Relaxed structures: Sc3P

Films of Sc3P with (010) faces were cut to different thicknesses. Each has the bulk's composition, and bare surfaces. The in-plane lattice was held at the bulk's, and all atoms relaxed.

The (010) surface of Sc3P (Pnma), 4.1 Å film, relaxed in r2SCAN:
8
Lattice="5.7646 0 0 0 6.7873 0 0 0 16.3312" pbc="T T F"
Sc 0.837 2.181 6.605
Sc 2.045 5.575 6.605
P 2.429 0.855 8.166
Sc 3.696 3.238 8.166
P 0.453 4.249 8.166
Sc 4.951 6.631 8.166
Sc 0.837 2.181 9.726
Sc 2.045 5.575 9.726

The (010) surface of Sc3P (Pnma), 4.1 Å film, relaxed in PBEsol:
8
Lattice="5.6349 0 0 0 6.7805 0 0 0 16.3312" pbc="T T F"
Sc 0.766 2.189 6.609
Sc 2.052 5.579 6.609
P 2.3 0.832 8.166
Sc 3.549 3.237 8.166
P 0.517 4.223 8.166
Sc 4.904 6.627 8.166
Sc 0.766 2.189 9.722
Sc 2.052 5.579 9.722

The (010) surface of Sc3P (Pnma), 8.3 Å film, relaxed in r2SCAN:
16
Lattice="5.7646 0 0 0 6.7873 0 0 0 20.4785" pbc="T T F"
Sc 0.937 2.178 6.623
Sc 1.945 5.572 6.623
Sc 3.736 3.189 8.057
Sc 4.91 6.583 8.057
P 2.475 0.834 8.239
P 0.408 4.228 8.239
Sc 0.836 2.145 9.839
Sc 2.047 5.538 9.839
Sc 3.718 1.249 10.639
Sc 4.929 4.642 10.639
P 5.357 2.559 12.24
P 3.29 5.953 12.24
Sc 0.854 0.205 12.422
Sc 2.028 3.598 12.422
Sc 3.819 1.215 13.856
Sc 4.827 4.609 13.856

The (010) surface of Sc3P (Pnma), 8.3 Å film, relaxed in PBEsol:
16
Lattice="5.6349 0 0 0 6.7805 0 0 0 20.4785" pbc="T T F"
Sc 0.896 2.175 6.66
Sc 1.921 5.565 6.66
Sc 3.604 3.186 8.098
Sc 4.848 6.577 8.098
P 2.41 0.808 8.264
P 0.408 4.199 8.264
Sc 0.824 2.146 9.849
Sc 1.993 5.537 9.849
Sc 3.642 1.244 10.629
Sc 4.81 4.634 10.629
P 5.227 2.582 12.215
P 3.225 5.972 12.215
Sc 0.787 0.204 12.38
Sc 2.031 3.594 12.38
Sc 3.714 1.215 13.819
Sc 4.739 4.605 13.819

The (010) surface of Sc3P (Pnma), 12.4 Å film, relaxed in r2SCAN:
24
Lattice="5.7646 0 0 0 6.7873 0 0 0 24.6258" pbc="T T F"
Sc 0.937 2.194 6.577
Sc 1.945 5.587 6.577
Sc 3.733 3.201 8.046
Sc 4.914 6.595 8.046
P 2.467 0.849 8.192
P 0.415 4.242 8.192
Sc 0.82 2.167 9.799
Sc 2.063 5.56 9.799
Sc 3.729 1.23 10.634
Sc 4.918 4.624 10.634
Sc 0.821 0.192 12.313
P 5.342 2.556 12.313
Sc 2.061 3.586 12.313
P 3.305 5.95 12.313
Sc 3.729 1.23 13.992
Sc 4.918 4.624 13.992
Sc 0.82 2.167 14.827
Sc 2.063 5.56 14.827
P 2.467 0.849 16.434
P 0.415 4.242 16.434
Sc 3.733 3.201 16.579
Sc 4.914 6.595 16.579
Sc 0.937 2.194 18.049
Sc 1.945 5.587 18.049

The (010) surface of Sc3P (Pnma), 12.4 Å film, relaxed in PBEsol:
24
Lattice="5.6349 0 0 0 6.7805 0 0 0 24.6258" pbc="T T F"
Sc 0.903 2.198 6.654
Sc 1.915 5.588 6.654
Sc 3.6 3.2 8.121
Sc 4.853 6.59 8.121
P 2.403 0.824 8.262
P 0.415 4.214 8.262
Sc 0.806 2.165 9.848
Sc 2.012 5.555 9.848
Sc 3.647 1.232 10.653
Sc 4.805 4.622 10.653
Sc 0.75 0.189 12.313
P 5.224 2.581 12.313
Sc 2.068 3.579 12.313
P 3.229 5.971 12.313
Sc 3.647 1.232 13.973
Sc 4.805 4.622 13.973
Sc 0.806 2.165 14.777
Sc 2.012 5.555 14.777
P 2.403 0.824 16.364
P 0.415 4.214 16.364
Sc 3.6 3.2 16.504
Sc 4.853 6.59 16.504
Sc 0.903 2.198 17.972
Sc 1.915 5.588 17.972
